Crystal record: Li2MgBr3Cl (Amm2)

This crystal was built from Li2MgBr4 (Cmmm) by replacing 25% of the Br by Cl in an ordered pattern.

How was it computed?
r2SCAN: meta-GGA DFT (our DFT code), gave the structure
HSE06: hybrid DFT (VASP), relaxed for itself
PBEsol: plane-wave DFT (our DFT code), relaxed for itself

Computing times, on virtual CPUs of a shared AMD EPYC server
Method | k-points | One run
r2SCAN (our DFT code) | 4×4×7 | 34 s on 1 CPU
PBEsol (our DFT code) | 4×4×7 | 20 s on 1 CPU
DD-RSH-CAM (VASP) | 2×2×4 | not given
HSE06 (VASP) | 3×3×4 | not given
One run is the wall time to compute the 7-atom cell from scratch, at fixed geometry with those k-points, plus any analysis of its bands, orbitals and charges, which differs between methods. One run of DD-RSH-CAM (VASP) leaves out the run for its permittivity. Semilocal runs correct the energies, forces and stresses of HSE06 (VASP) for a coarse k-mesh, and a single run's time leaves them out.

The formation energy's elemental references include the Br2 molecule. The HSE06 k-mesh is coarse, which can put its gap about 0.05 eV off.

Where are the atoms?
The crystal is orthorhombic (Amm2). Its primitive cell in extended XYZ format, in Å:
7
Lattice="3.9059 0 5.3495 3.9059 0 -5.3495 0 3.8159 0" pbc="T T T"
Li 1.916 0 -2.595
Li 1.916 0 2.595
Mg 3.893 1.908 0
Cl 2.202 0 0
Br 5.758 0 0
Br 3.875 1.908 2.653
Br 3.875 1.908 -2.653

What is known of its stability?
At 0 K, r2SCAN finds no imaginary vibration at the zone centre. Its r2SCAN energy of mixing from Li2MgBr4 and Li2MgCl4 in the Cmmm structure is +6 meV/atom.

What does the calculation predict?
Property | r2SCAN | HSE06 | PBEsol
Band gap (eV) | 5.47 | 5.92 | 4.58
Formation energy (eV/atom) | −1.899 | −1.767 | −1.723
Volume per atom (Å³) | 22.78 | 22.88 | 22.09
Mean static permittivity | 9.5 | n/a | 9.1
Bulk modulus (GPa) | n/a | n/a | 23
Harmonic-mean electron mass (m_e) | 0.360 | 0.345 | 0.336

In r2SCAN the gap is direct; the valence edge is mainly Br p. The hybrid DD-RSH-CAM in the program VASP disagrees on the band gap, giving 7.46 eV. Local-orbital optB88-vdW in the program CP2K has no result, as it failed a test of convergence. TM in the program VASP has no result, as its relaxation didn't settle in 14 steps.